Al3V2As3 (R32)

This crystal was built from In3V2As3 (R32; itself made from VGe3 by substitution) by replacing In by Al.

PBEsol: plane-wave DFT (VASP), gave the structure
PET-OMat-S: machine-learned potential, relaxed for itself

Computing times, on virtual CPUs of a shared server
Method | k-points | One run
PBEsol (VASP) | 7×7×7 | 2.3 min on 1 CPU
PET-OMat-S | n/a | under 1 s on 1 CPU
One run is the wall time to compute the 8-atom cell from scratch, at fixed geometry with those k-points, plus any analysis of its bands, orbitals and charges, which differs between methods.

The density of states is a broadened average over interpolated bands, and can be 20% or more from the value at the Fermi level itself. Bulk Al3V2As3 was computed with parallel spins. At its relaxed geometry under PBEsol, the lower of two antiparallel starts ends about 30 meV per magnetic atom higher, and no other order was tried.

data_Al3V2As3
_symmetry_space_group_name_H-M 'R32'
_symmetry_Int_Tables_number 155
_cell_length_a 6.843
_cell_length_b 6.843
_cell_length_c 9.057
_cell_angle_alpha 90
_cell_angle_beta 90
_cell_angle_gamma 120
loop_
_atom_site_label
_atom_site_fract_x
_atom_site_fract_y
_atom_site_fract_z
V1 0 0 0.2727
As1 0 0.7357 0.5
Al1 0 0.2401 0

Property | PBEsol | PET-OMat-S
Formation energy (eV/atom) | −0.055 | −0.037
Spin moment per atom (μB) | 0.28 | n/a
Volume per atom (Å³) | 15.30 | 15.89
Bulk modulus (GPa) | n/a | 88
Density of states at E_F (states/eV per atom) | 0.55 | n/a

It has no band gap in PBEsol, and the states at the Fermi level are mainly V d.

At 0 K, PET-OMat-S finds no imaginary vibration in a supercell of 64 atoms.